Relaxed structures: Al5P4As

In Al5P4As, one As atom in 4 was replaced by Ge or Te. All runs used one cell of 40 atoms, in which the atoms and the lattice relaxed.

Ge substituting for As in Al5P4As (I-4), 1 in 4, relaxed in PBE (VASP):
{"group": "I-4", "cell": {"a": 12.424, "c": 11.101}, "sites": [["Al", "8g", 0.0504, 0.3465, 0.6206], ["Al", "8g", 0.0509, 0.8465, 0.3712], ["Al", "8g", 0.0509, 0.847, 0.8707], ["Al", "8g", 0.0512, 0.3462, 0.1214], ["Al", "8g", 0.2491, 0.7505, 0.1244], ["As", "2b", 0, 0, 0.5], ["As", "2c", 0, 0.5, 0.25], ["As", "2d", 0, 0.5, 0.75], ["Ge", "2a", 0, 0, 0], ["P", "8g", 0.1005, 0.7004, 0.9996], ["P", "8g", 0.1014, 0.2013, 0.749], ["P", "8g", 0.1015, 0.2012, 0.251], ["P", "8g", 0.1016, 0.7009, 0.4999]]}

Te substituting for As in Al5P4As (I-4), 1 in 4, relaxed in PBE (VASP):
{"group": "I-4", "cell": {"a": 12.433, "c": 11.143}, "sites": [["Al", "8g", 0.0499, 0.347, 0.6203], ["Al", "8g", 0.0508, 0.8467, 0.3721], ["Al", "8g", 0.0523, 0.3471, 0.1215], ["Al", "8g", 0.0552, 0.8325, 0.8591], ["Al", "8g", 0.2496, 0.2497, 0.8765], ["As", "2b", 0, 0, 0.5], ["As", "2c", 0, 0.5, 0.25], ["As", "2d", 0, 0.5, 0.75], ["P", "8g", 0.1004, 0.6988, 0.0011], ["P", "8g", 0.1011, 0.2027, 0.2521], ["P", "8g", 0.1014, 0.7013, 0.4998], ["P", "8g", 0.1029, 0.2018, 0.7478], ["Te", "2a", 0, 0, 0]]}
